Relaxed structures: As2SSe2

The amount of P in a sheet of As2SSe2 was varied, by putting it in place of one S atom (1-fold site) in cells of 30 and 20 atoms. In each cell the atoms and the in-plane lattice relaxed.

A sheet of As2SSe2, relaxed in PBEsol (GPAW):
10
Lattice="9.1866 0 0 0 3.6683 0 0 0 18.8022" pbc="T T F"
Se 6.515 0 6.527
As 5.277 1.834 7.721
S 0.538 1.834 7.856
As 8.256 0 8.697
S 3.49 0 9.141
Se 6.584 1.834 9.794
As 1.711 1.834 9.968
Se 0.222 0 10.999
As 4.529 0 11.151
Se 3.207 1.834 12.277

A sheet of As2SSe2, relaxed in AM05 (SIESTA):
10
Lattice="9.3538 0 0 0 3.7253 0 0 0 18.8022" pbc="T T F"
Se 6.61 0 6.482
As 5.366 1.863 7.7
S 0.552 1.863 7.831
As 8.417 0 8.68
S 3.561 0 9.152
Se 6.704 1.863 9.792
As 1.741 1.863 9.967
Se 0.232 0 11.013
As 4.607 0 11.188
Se 3.274 1.863 12.326

P substituting for S (1-fold site) in a sheet of As2SSe2, 16.7% P, relaxed in PBEsol (GPAW):
30
Lattice="9.0059 0 0 0 10.935 0 0 0 18.8022" pbc="T T F"
Se 6.303 0 6.48
Se 6.406 3.637 6.458
Se 6.406 7.298 6.458
As 5.182 5.468 7.564
As 5.082 1.794 7.697
As 5.082 9.141 7.697
S 0.631 1.811 7.841
S 0.631 9.124 7.841
S 0.585 5.468 7.86
As 8.132 0 8.667
As 8.124 3.647 8.675
As 8.124 7.288 8.675
P 3.403 0 9.172
S 3.392 3.624 9.219
S 3.392 7.311 9.219
Se 6.428 1.818 9.742
Se 6.425 5.468 9.689
Se 6.428 9.117 9.742
As 1.767 1.758 9.956
As 1.767 9.177 9.956
As 1.63 5.468 10.067
Se 0.162 0 10.984
Se 0.136 3.658 11.012
Se 0.136 7.277 11.012
As 4.518 0 11.238
As 4.46 3.634 11.224
As 4.46 7.301 11.224
Se 3.145 1.824 12.34
Se 3.129 5.468 12.343
Se 3.145 9.111 12.34

P substituting for S (1-fold site) in a sheet of As2SSe2, 16.7% P, relaxed in AM05 (SIESTA):
30
Lattice="9.1818 0 0 0 11.1003 0 0 0 18.8022" pbc="T T F"
Se 6.426 0 6.421
Se 6.484 3.695 6.401
Se 6.484 7.405 6.401
As 5.195 1.828 7.649
As 5.256 5.55 7.552
As 5.195 9.272 7.649
S 0.663 1.832 7.831
S 0.597 5.55 7.844
S 0.663 9.269 7.831
As 8.315 0 8.657
As 8.301 3.702 8.671
As 8.301 7.398 8.671
P 3.446 0 9.189
S 3.464 3.667 9.224
S 3.464 7.433 9.224
Se 6.543 1.841 9.733
Se 6.547 5.55 9.683
Se 6.543 9.259 9.733
As 1.813 1.768 9.964
As 1.813 9.332 9.964
As 1.656 5.55 10.074
Se 0.164 0 11.007
Se 0.129 3.725 11.027
Se 0.129 7.375 11.027
As 4.592 0 11.267
As 4.544 3.688 11.255
As 4.544 7.413 11.255
Se 3.228 1.855 12.4
Se 3.203 5.55 12.389
Se 3.228 9.246 12.4

P substituting for S (1-fold site) in a sheet of As2SSe2, 25% P, relaxed in PBEsol (GPAW):
20
Lattice="8.8714 0 0 0 7.2468 0 0 0 18.8022" pbc="T T F"
Se 6.234 0 6.418
Se 6.275 3.623 6.411
As 4.988 1.804 7.586
As 4.988 5.443 7.586
S 0.668 1.804 7.852
S 0.668 5.443 7.852
As 8.002 0 8.647
As 8.022 3.623 8.686
P 3.37 0 9.229
S 3.378 3.623 9.27
Se 6.285 1.817 9.674
Se 6.285 5.43 9.674
As 1.728 1.754 9.999
As 1.728 5.493 9.999
Se 0.117 0 10.987
Se 0.061 3.623 11.001
As 4.475 0 11.302
As 4.431 3.623 11.303
Se 3.096 1.818 12.392
Se 3.096 5.429 12.392

P substituting for S (1-fold site) in a sheet of As2SSe2, 25% P, relaxed in AM05 (SIESTA):
20
Lattice="9.0457 0 0 0 7.3598 0 0 0 18.8022" pbc="T T F"
Se 6.346 3.68 6.341
Se 6.344 0 6.361
As 5.086 1.834 7.546
As 5.086 5.526 7.546
S 0.696 1.829 7.844
S 0.696 5.531 7.844
As 8.171 0 8.643
As 8.213 3.68 8.678
P 3.413 0 9.245
S 3.447 3.68 9.277
Se 6.4 1.843 9.662
Se 6.4 5.517 9.662
As 1.769 1.772 10.011
As 1.769 5.587 10.011
Se 0.121 0 11.009
Se 0.045 3.68 11.017
As 4.551 0 11.329
As 4.515 3.68 11.336
Se 3.177 1.848 12.45
Se 3.177 5.512 12.45
